Relaxed structures: HgSb13Se7Te14

A second Hg atom was put on Sb sites at different distances from the first, in Hg-doped Sb2SeTe2. All runs used one cell of 35 atoms, in which the atoms and the lattice relaxed.

HgSb13Se7Te14 (R3), relaxed in rVV10:
{"group": "R3", "cell": {"a": 11.332, "c": 30.16}, "sites": [["Hg", "3a", 0, 0, 0.9752], ["Sb", "3a", 0, 0, 0.1762], ["Sb", "9b", 0.0458, 0.2382, 0.6318], ["Sb", "9b", 0.0466, 0.2363, 0.8444], ["Sb", "9b", 0.1393, 0.7101, 0.178], ["Sb", "9b", 0.1445, 0.7168, 0.9649], ["Se", "3a", 0, 0, 0.5705], ["Se", "9b", 0.0469, 0.2375, 0.2375], ["Se", "9b", 0.1457, 0.7142, 0.5709], ["Te", "3a", 0, 0, 0.3562], ["Te", "3a", 0, 0, 0.7854], ["Te", "9b", 0.0477, 0.2378, 0.4525], ["Te", "9b", 0.049, 0.2482, 0.0235], ["Te", "9b", 0.1408, 0.7121, 0.3565], ["Te", "9b", 0.1423, 0.7142, 0.7853]]}

Hg2Sb12Se7Te14 (P1), close pair, relaxed in rVV10:
35
Lattice="-2.1521 11.1196 -0.0181 8.5587 7.4035 0.0185 -6.4528 -1.219 -9.99" pbc="T T T"
Se -6.55 6.151 -9.974
Sb -6.467 8.634 -8.178
Sb -4.287 12.369 -8.207
Sb -4.329 4.941 -8.147
Sb 0.009 4.981 -8.136
Sb 2.133 8.643 -8.128
Hg -2.169 8.613 -8.001
Hg 0.01 12.353 -8.029
Te -2.221 11.162 -6.526
Te -4.278 0.009 -6.434
Te -2.162 3.732 -6.418
Te -4.415 7.365 -6.419
Te 0.05 7.399 -6.396
Te 2.175 11.064 -6.396
Te -0.054 14.909 -6.43
Te -0.01 2.463 -3.598
Te -2.155 6.176 -3.616
Te 2.134 6.176 -3.583
Te -4.292 9.901 -3.625
Te -0.014 9.892 -3.612
Te 4.263 9.87 -3.56
Te 2.117 13.605 -3.586
Sb -2.159 8.642 -1.869
Sb -0.038 4.911 -1.821
Sb 4.313 4.956 -1.805
Sb 2.124 8.624 -1.812
Sb 6.399 8.695 -1.771
Sb 0.015 12.342 -1.823
Sb 4.28 12.348 -1.782
Se 2.117 3.719 -0.049
Se 4.248 7.503 0.006
Se -2.153 11.11 -0.036
Se 2.131 11.127 -0.048
Se 6.382 11.108 -0.025
Se 4.265 14.831 -0.047

Hg2Sb12Se7Te14 (P1), close pair, relaxed in r2SCAN+D3(BJ):
35
Lattice="-2.103 10.8359 -0.0778 8.3482 7.2116 -0.008 -6.3082 -1.135 -10.0912" pbc="T T T"
Se -6.434 6.016 -10.086
Se -2.182 6.26 -10.074
Sb -4.198 12.111 -8.466
Sb -6.328 8.456 -8.362
Sb -4.243 4.861 -8.309
Sb -0.008 4.912 -8.299
Sb 2.069 8.459 -8.303
Hg -2.156 8.358 -8.086
Hg 0.043 12.102 -8.131
Te -2.189 10.909 -6.837
Te -0.077 14.621 -6.662
Te -4.162 0.072 -6.626
Te -2.12 3.702 -6.604
Te -4.381 7.199 -6.585
Te 0.064 7.258 -6.576
Te 2.14 10.807 -6.59
Te -0.024 2.414 -3.562
Te -2.102 6.006 -3.616
Te -0.008 9.63 -3.614
Te 2.05 13.258 -3.575
Te 4.165 16.839 -3.638
Te 2.101 6.031 -3.54
Te 4.146 9.6 -3.533
Sb -2.118 8.416 -1.908
Sb 0 12.024 -1.856
Sb -0.056 4.788 -1.807
Sb 4.21 4.828 -1.803
Sb 2.075 8.401 -1.817
Sb 6.248 8.493 -1.772
Sb 4.178 12.039 -1.8
Se 2.053 3.632 -0.085
Se -2.111 10.811 -0.098
Se 6.252 10.822 -0.114
Se 2.066 10.893 -0.122
Se 4.17 14.455 -0.138

Hg2Sb12Se7Te14 (R3), far pair, relaxed in rVV10:
{"group": "R3", "cell": {"a": 11.316, "c": 29.974}, "sites": [["Hg", "3a", 0, 0, 0.5453], ["Hg", "3a", 0, 0, 0.7405], ["Sb", "9b", 0.0417, 0.2377, 0.2032], ["Sb", "9b", 0.0493, 0.2379, 0.4159], ["Sb", "9b", 0.1373, 0.7083, 0.7492], ["Sb", "9b", 0.1447, 0.7159, 0.5365], ["Se", "3a", 0, 0, 0.1429], ["Se", "9b", 0.0472, 0.2347, 0.8092], ["Se", "9b", 0.1459, 0.7139, 0.1432], ["Te", "3a", 0, 0, 0.3573], ["Te", "3a", 0, 0, 0.9284], ["Te", "9b", 0.0443, 0.2371, 0.0236], ["Te", "9b", 0.0488, 0.2473, 0.5958], ["Te", "9b", 0.1349, 0.7155, 0.3566], ["Te", "9b", 0.1405, 0.711, 0.9288]]}
